Crystal record: ZnSc2GeN4 (I-4)

This crystal was derived from ZnAl2SnN4 (I-4; itself made from InAlN2 by substitution) by replacing Al by Sc, then replacing Sn by Ge.

Structure relaxed by HSE06 in our DFT code. Relaxed separately: r2SCAN (our DFT code), the hybrid r2SCAN0+SOC (our DFT code) and the machine-learned potential PET-MAD-S 1.6.

Computing times, on virtual CPUs of a shared AMD EPYC server
Method | k-points | One run
HSE06 (our DFT code) | 7×7×7 | 76 s on 4 CPUs
r2SCAN (our DFT code) | 7×7×7 | 40 s on 1 CPU
mBJ (VASP) | 7×7×7 | not given
r2SCAN0+SOC (our DFT code) | 3×3×3 | 1.7 min on 2 CPUs
PET-MAD-S 1.6 | n/a | under 1 s on 1 CPU
One run is the wall time to compute the 8-atom cell from scratch, at fixed geometry with those k-points, plus any analysis of its bands, orbitals and charges, which differs between methods. Semilocal runs correct the energies, forces and stresses of r2SCAN0+SOC (our DFT code) for a coarse k-mesh, and a single run's time leaves them out.

r2SCAN0 is a global hybrid on r2SCAN. r2SCAN0 typically makes a semiconductor's gap 0.7 eV too wide.

The crystal is tetragonal (I-4). Its primitive cell in POSCAR format:
ZnSc2GeN4
1.0
-2.3426 2.3426 4.6841
2.3426 -2.3426 4.6841
2.3426 2.3426 -4.6841
N Sc Zn Ge
4 2 1 1
Direct
0.5967 0.0975 0.9603
0.1373 0.6365 0.0397
0.3635 0.4033 0.5008
0.9025 0.8627 0.4992
0.75 0.25 0.5
0 0 0
0.5 0.5 0
0.25 0.75 0.5

Sc has 4 N at 2.08 to 2.10 Å; Zn has 4 N at 2.07 Å; Ge has 4 N at 1.88 Å.

Property | Method and value
Band gap (eV) | HSE06 gives 3.99, r2SCAN gives 3.12, r2SCAN0+SOC gives 4.96
Formation energy (eV/atom) | HSE06 gives −0.955, r2SCAN gives −1.045, PET-MAD-S 1.6 gives −1.098
Volume per atom (Å³) | HSE06 gives 12.85, r2SCAN gives 12.85, r2SCAN0+SOC gives 12.71, PET-MAD-S 1.6 gives 12.81
Bulk modulus (GPa) | PET-MAD-S 1.6 gives 156
Harmonic-mean electron mass (m_e) | r2SCAN gives 1.270
Shear modulus (GPa) | PET-MAD-S 1.6 gives 60
Debye temperature from elasticity (K) | PET-MAD-S 1.6 gives 515
Highest TO phonon at Γ (cm⁻¹) | HSE06 gives 715, r2SCAN gives 700, PET-MAD-S 1.6 gives 696

In HSE06 the gap is indirect.

At 0 K, HSE06 finds no imaginary vibration at the zone centre.